Computed properties of Co7GeSi (P3m1)

This crystal was modelled from Pt7GeSi (P3m1; itself made from Cu7Si2 by substitution) by replacing Pt by Co.

How was it computed?
VASP relaxed the cell in PBE, with PBE PAW potentials (Si, Co, Ge_d), a 500 eV cutoff, Gaussian smearing of 0.1 eV. A copy was also relaxed with the machine-learned potential MACE-MPA-0.

Computing times, on virtual CPUs of a shared server
Method | k-points | One run
PBE (VASP) | 8×8×4 | 2.5 min on 4 CPUs
MACE-MPA-0 | n/a | 1.1 s on 1 CPU
One run is the wall time to compute the 9-atom cell from scratch, at fixed geometry with those k-points, plus any analysis of its bands, orbitals and charges, which differs between methods.

The density of states is a broadened average over interpolated bands, and can be 20% or more from the value at the Fermi level itself. Bulk Co7GeSi was computed with parallel spins. At its relaxed geometry under PBE, one antiparallel start ends about 85 meV per magnetic atom higher, and no other order was tried.

Where are the atoms?
The crystal is trigonal (P3m1). Its primitive cell in extended XYZ format, in Å:
9
Lattice="3.9708 0 0 -1.9854 3.4388 0 0 0 7.3427" pbc="T T T"
Si 1.985 1.146 1.559
Ge 0 2.293 5.786
Co 0 2.293 0.888
Co 1.985 1.146 6.556
Co 0 2.293 3.385
Co 1.985 1.146 3.873
Co 0 0 2.406
Co 0 0 4.896
Co 0 0 0.023

What does the calculation predict?
Property | PBE | MACE-MPA-0
Formation energy (eV/atom) | −0.135 | −0.125
Spin moment per atom (μB) | 0.98 | n/a
Volume per atom (Å³) | 11.14 | 11.14
Bulk modulus (GPa) | n/a | 223
Density of states at E_F (states/eV per atom) | 1.12 | n/a

It has no band gap in PBE, and the states at the Fermi level are mainly Co d.

What is known of its stability?
At 0 K, MACE-MPA-0 finds it unstable, with imaginary vibration in a supercell of 36 atoms (down to 37i cm⁻¹).